Relaxed structures: LaYSbBi

In LaYSbBi, a fraction x of the Y atoms was replaced by Lu. Every composition used one cell of 12 atoms with 3 of these sites, and the atoms and the lattice relaxed.

LaYSbBi (Cm), relaxed in r2SCAN:
{"group": "Cm", "cell": {"a": 7.892, "b": 4.556, "c": 7.876, "beta": 109.5}, "sites": [["Bi", "2a", 0.2438, 0, 0.7314], ["La", "2a", 0.4997, 0.5, 0.9991], ["Sb", "2a", 0.2524, 0.5, 0.2573], ["Y", "2a", 0.4966, 0, 0.4897]]}

LaYSbBi (Cm), relaxed in PBEsol:
{"group": "Cm", "cell": {"a": 7.775, "b": 4.488, "c": 7.752, "beta": 109.52}, "sites": [["Bi", "2a", 0.2438, 0, 0.7314], ["La", "2a", 0.4999, 0.5, 0.9998], ["Sb", "2a", 0.2524, 0.5, 0.2572], ["Y", "2a", 0.4963, 0, 0.489]]}

LaYSbBi (Cm), relaxed in HSE06:
{"group": "Cm", "cell": {"a": 7.866, "b": 4.541, "c": 7.843, "beta": 109.51}, "sites": [["Bi", "2a", 0.2438, 0, 0.7313], ["La", "2a", 0.4997, 0.5, 0.9991], ["Sb", "2a", 0.2524, 0.5, 0.2573], ["Y", "2a", 0.4966, 0, 0.4897]]}

La3Y2LuSb3Bi3 (Cm), relaxed in PBEsol:
{"group": "Cm", "cell": {"a": 7.756, "b": 13.434, "c": 7.724, "beta": 109.56}, "sites": [["Bi", "2a", 0.0803, 0.5, 0.7304], ["Bi", "4b", 0.0746, 0.1651, 0.729], ["La", "2a", 0.3334, 0, 0.9998], ["La", "4b", 0.3332, 0.3321, 0.9999], ["Lu", "2a", 0.3294, 0.5, 0.4879], ["Sb", "2a", 0.0829, 0, 0.2582], ["Sb", "4b", 0.0882, 0.3348, 0.2598], ["Y", "4b", 0.3297, 0.1662, 0.4894]]}

La3Y2LuSb3Bi3 (Cm), relaxed in HSE06:
{"group": "Cm", "cell": {"a": 7.85, "b": 13.594, "c": 7.821, "beta": 109.53}, "sites": [["Bi", "2a", 0.0873, 0, 0.2696], ["Bi", "4b", 0.0915, 0.3345, 0.2705], ["La", "2a", 0.3335, 0, 0.0008], ["La", "4b", 0.3336, 0.3325, 0.0008], ["Lu", "2a", 0.337, 0.5, 0.5112], ["Sb", "2a", 0.0831, 0.5, 0.7418], ["Sb", "4b", 0.079, 0.1655, 0.7408], ["Y", "4b", 0.3367, 0.1663, 0.51]]}

La3YLu2Sb3Bi3 (Cm), relaxed in PBEsol:
{"group": "Cm", "cell": {"a": 7.738, "b": 13.401, "c": 7.694, "beta": 109.59}, "sites": [["Bi", "2a", 0.428, 0, 0.2735], ["Bi", "4b", 0.4223, 0.3318, 0.272], ["La", "2a", 0.1668, 0.5, 0], ["La", "4b", 0.1666, 0.1654, 0.0001], ["Lu", "4b", 0.1705, 0.3328, 0.5117], ["Sb", "2a", 0.4092, 0.5, 0.7376], ["Sb", "4b", 0.4147, 0.1682, 0.7392], ["Y", "2a", 0.1702, 0, 0.5103]]}

La3YLu2Sb3Bi3 (Cm), relaxed in HSE06:
{"group": "Cm", "cell": {"a": 7.833, "b": 13.565, "c": 7.798, "beta": 109.55}, "sites": [["Bi", "2a", 0.4066, 0.5, 0.7276], ["Bi", "4b", 0.4108, 0.1679, 0.7286], ["La", "2a", 0.1663, 0.5, 0.9993], ["La", "4b", 0.1665, 0.1658, 0.9992], ["Lu", "4b", 0.1631, 0.333, 0.4891], ["Sb", "2a", 0.4229, 0, 0.2612], ["Sb", "4b", 0.4188, 0.3322, 0.2601], ["Y", "2a", 0.1634, 0, 0.4903]]}

LaLuSbBi (Cm), relaxed in r2SCAN:
{"group": "Cm", "cell": {"a": 7.821, "b": 4.514, "c": 7.787, "beta": 109.54}, "sites": [["Bi", "2a", 0.2418, 0, 0.7254], ["La", "2a", 0.4997, 0.5, 0.9992], ["Lu", "2a", 0.4964, 0, 0.4894], ["Sb", "2a", 0.2545, 0.5, 0.2635]]}

LaLuSbBi (started in Cm), relaxed in PBEsol:
{"group": "R3m", "cell": {"a": 4.456, "c": 21.651}, "sites": [["Bi", "3a", 0, 0, 0.2418], ["La", "3a", 0, 0, 0], ["Lu", "3a", 0, 0, 0.4962], ["Sb", "3a", 0, 0, 0.7545]]}

LaLuSbBi (Cm), relaxed in HSE06:
{"group": "Cm", "cell": {"a": 7.818, "b": 4.512, "c": 7.773, "beta": 109.57}, "sites": [["Bi", "2a", 0.2423, 0, 0.7268], ["La", "2a", 0.4998, 0.5, 0.9993], ["Lu", "2a", 0.4965, 0, 0.4894], ["Sb", "2a", 0.254, 0.5, 0.262]]}
